Cd3Pb5Sn2Se4Te6 (C2)

This crystal was derived from Pb4SnSe2Te3 (Imm2; itself made from PbTe by substitution) by replacing 37.5% of the Pb by Cd in an ordered pattern.

How was it computed?
We optimised the atoms and lattice with plane-wave r2SCAN in VASP, keeping the symmetry. We then ran the hybrid HSE06 (VASP) on the result. For comparison we relaxed it with PBEsol (VASP).

Computing times, on virtual CPUs of a shared Intel Xeon server
Method | k-points | One run
r2SCAN (VASP) | 4×4×4 | 3.7 min on 16 CPUs
PBEsol (VASP) | 4×4×4 | 4.5 min on 8 CPUs
HSE06 (VASP) | 4×4×4 | 58 min on 16 CPUs
One run is the wall time to compute the 20-atom cell from scratch, at fixed geometry with those k-points, plus any analysis of its bands, orbitals and charges, which differs between methods. HSE06 (VASP) takes its exact exchange from every second k-point along each axis.

A machine-learned potential finds that this structure, once disturbed, distorts and gains at least 11 meV per atom. Spin-orbit coupling is left out of the properties listed below, though the crystal holds Pb and Te.

Where are the atoms?
Monoclinic, C2 (No. 5), with a = 7.615 Å, b = 22.195 Å, c = 7.618 Å, β = 108.9°
Se 4c (0.255, 0.4482, 0.241), 4c (0.238, 0.8561, 0.237)
Sn 2b (0, 0.8573, 1/2), 2a (0, 0.3553, 0)
Te 4c (0.242, 0.2542, 0.272), 4c (0.261, 0.1531, 0.736), 4c (0.245, 0.0465, 0.245)
Pb 2b (0, 0.0435, 1/2), 2a (0, 0.5422, 0), 2b (0, 0.4428, 1/2), 2a (0, 0.7597, 0), 2a (0, 0.1505, 0)
Cd 2a (0, 0.9420, 0), 2b (0, 0.2440, 1/2), 2b (0, 0.6466, 1/2)

Sn has 4 Se at 3.01 to 3.10 and 2 Te at 3.15 to 3.20 Å.

What does the calculation predict?
Property | r2SCAN | HSE06 | PBEsol
Band gap (eV) | 0.29 | 0.51 | 0.00
Formation energy (eV/atom) | −0.471 | n/a | −0.364
Volume per atom (Å³) | 30.45 | n/a | 29.12

What is known of its stability?
At 0 K, the machine-learned potential PET-OMAD-S finds it unstable, with imaginary vibration at the zone centre (down to 53i cm⁻¹).